Relaxed structures: Cd2ZnS2Se

Shear strain was applied to Cd2ZnS2Se between [0001] and [1-100]. The strain is the decrease of the right angle between them, in hundredths of a radian. Indices refer to the conventional cell of the ordered crystal (P3m1). Only the atoms relaxed in the strained cells.

Cd2ZnS2Se (P3m1), +2.25% shear strain between [0001] and [1-100], relaxed in PBE (VASP):
{"group": "Cm", "cell": {"a": 7.154, "b": 4.13, "c": 10.254, "beta": 91.29}, "sites": [["Cd", "2a", 0.3325, 0, 0.6571], ["Cd", "2a", 0.4975, 0.5, 0.9951], ["S", "2a", 0.0015, 0, 0.7467], ["S", "2a", 0.3347, 0, 0.4068], ["Se", "2a", 0.167, 0.5, 0.1015], ["Zn", "2a", 0.1668, 0.5, 0.3427]]}

Cd2ZnS2Se (P3m1), +4.5% shear strain between [0001] and [1-100], relaxed in PBE (VASP):
{"group": "Cm", "cell": {"a": 7.155, "b": 4.13, "c": 10.256, "beta": 92.58}, "sites": [["Cd", "2a", 0.3317, 0, 0.6571], ["Cd", "2a", 0.4949, 0.5, 0.995], ["S", "2a", 0.003, 0, 0.7468], ["S", "2a", 0.3361, 0, 0.4069], ["Se", "2a", 0.1671, 0.5, 0.1015], ["Zn", "2a", 0.1672, 0.5, 0.3427]]}

Cd2ZnS2Se (P3m1), +6.75% shear strain between [0001] and [1-100], relaxed in PBE (VASP):
{"group": "Cm", "cell": {"a": 7.158, "b": 4.13, "c": 10.26, "beta": 93.87}, "sites": [["Cd", "2a", 0.3309, 0, 0.6571], ["Cd", "2a", 0.4922, 0.5, 0.9949], ["S", "2a", 0.0045, 0, 0.7469], ["S", "2a", 0.3376, 0, 0.4069], ["Se", "2a", 0.1671, 0.5, 0.1015], ["Zn", "2a", 0.1677, 0.5, 0.3427]]}
